Relaxed structures: MgCd3S4

In MgCd3S4, one Mg atom in 4 was replaced by Be or Al. All runs used one cell of 32 atoms, in which the atoms and the lattice relaxed.

MgCd3S4 (P-4m2), relaxed in mBEEF (VASP):
{"group": "P-4m2", "cell": {"a": 4.136, "c": 11.665}, "sites": [["Cd", "1a", 0, 0, 0], ["Cd", "2f", 0.5, 0.5, 0.2572], ["Mg", "1d", 0, 0, 0.5], ["S", "2g", 0, 0.5, 0.3862], ["S", "2g", 0, 0.5, 0.8714]]}

Be substituting for Mg in MgCd3S4 (P-4m2), 1 in 4, relaxed in r2SCAN (VASP):
{"group": "I-4m2", "cell": {"a": 8.171, "c": 23.048}, "sites": [["Be", "2a", 0, 0, 0], ["Cd", "2c", 0, 0.5, 0.25], ["Cd", "2d", 0, 0.5, 0.75], ["Cd", "4e", 0, 0, 0.2559], ["Cd", "16j", 0.2424, 0.243, 0.1191], ["Mg", "2b", 0, 0, 0.5], ["Mg", "4f", 0, 0.5, 0.5002], ["S", "8i", 0, 0.2264, 0.95], ["S", "8i", 0, 0.245, 0.1876], ["S", "8i", 0, 0.2509, 0.4428], ["S", "8i", 0, 0.2563, 0.6815]]}

Be substituting for Mg in MgCd3S4 (P-4m2), 1 in 4, relaxed in PBEsol (VASP):
{"group": "I-4m2", "cell": {"a": 8.127, "c": 22.801}, "sites": [["Be", "2a", 0, 0, 0], ["Cd", "2c", 0, 0.5, 0.25], ["Cd", "2d", 0, 0.5, 0.75], ["Cd", "4e", 0, 0, 0.2562], ["Cd", "16j", 0.2421, 0.2427, 0.1194], ["Mg", "2b", 0, 0, 0.5], ["Mg", "4f", 0, 0.5, 0.5006], ["S", "8i", 0, 0.225, 0.9497], ["S", "8i", 0, 0.2448, 0.188], ["S", "8i", 0, 0.2512, 0.442], ["S", "8i", 0, 0.2566, 0.6815]]}

Be substituting for Mg in MgCd3S4 (P-4m2), 1 in 4, relaxed in mBEEF (VASP):
{"group": "I-4m2", "cell": {"a": 8.185, "c": 23.192}, "sites": [["Be", "2a", 0, 0, 0], ["Cd", "2c", 0, 0.5, 0.25], ["Cd", "2d", 0, 0.5, 0.75], ["Cd", "4e", 0, 0, 0.255], ["Cd", "16j", 0.2433, 0.2433, 0.1191], ["Mg", "2b", 0, 0, 0.5], ["Mg", "4f", 0, 0.5, 0.0004], ["S", "8i", 0, 0.2268, 0.95], ["S", "8i", 0, 0.2458, 0.1872], ["S", "8i", 0, 0.2505, 0.4431], ["S", "8i", 0, 0.2556, 0.6819]]}

Al substituting for Mg in MgCd3S4 (P-4m2), 1 in 4, relaxed in r2SCAN (VASP):
{"group": "I-4m2", "cell": {"a": 8.246, "c": 23.301}, "sites": [["Al", "2a", 0, 0, 0], ["Cd", "2c", 0, 0.5, 0.25], ["Cd", "2d", 0, 0.5, 0.75], ["Cd", "4e", 0, 0, 0.2542], ["Cd", "16j", 0.2448, 0.2521, 0.1219], ["Mg", "2b", 0, 0, 0.5], ["Mg", "4f", 0, 0.5, 0.001], ["S", "8i", 0, 0.2335, 0.9467], ["S", "8i", 0, 0.2466, 0.1871], ["S", "8i", 0, 0.2509, 0.4438], ["S", "8i", 0, 0.2548, 0.6826]]}

Al substituting for Mg in MgCd3S4 (P-4m2), 1 in 4, relaxed in PBEsol (VASP):
{"group": "I-4m2", "cell": {"a": 8.202, "c": 23.067}, "sites": [["Al", "2a", 0, 0, 0], ["Cd", "2c", 0, 0.5, 0.25], ["Cd", "2d", 0, 0.5, 0.75], ["Cd", "4e", 0, 0, 0.2542], ["Cd", "16j", 0.2447, 0.2518, 0.1224], ["Mg", "2b", 0, 0, 0.5], ["Mg", "4f", 0, 0.5, 0.0009], ["S", "8i", 0, 0.2341, 0.9457], ["S", "8i", 0, 0.2465, 0.1875], ["S", "8i", 0, 0.2508, 0.4428], ["S", "8i", 0, 0.2548, 0.683]]}

Al substituting for Mg in MgCd3S4 (P-4m2), 1 in 4, relaxed in mBEEF (VASP):
{"group": "I-4m2", "cell": {"a": 8.262, "c": 23.473}, "sites": [["Al", "2a", 0, 0, 0], ["Cd", "2c", 0, 0.5, 0.25], ["Cd", "2d", 0, 0.5, 0.75], ["Cd", "4e", 0, 0, 0.254], ["Cd", "16j", 0.245, 0.2523, 0.1221], ["Mg", "2b", 0, 0, 0.5], ["Mg", "4f", 0, 0.5, 0.0017], ["S", "8i", 0, 0.2334, 0.9473], ["S", "8i", 0, 0.2469, 0.1869], ["S", "8i", 0, 0.2505, 0.444], ["S", "8i", 0, 0.2546, 0.6827]]}
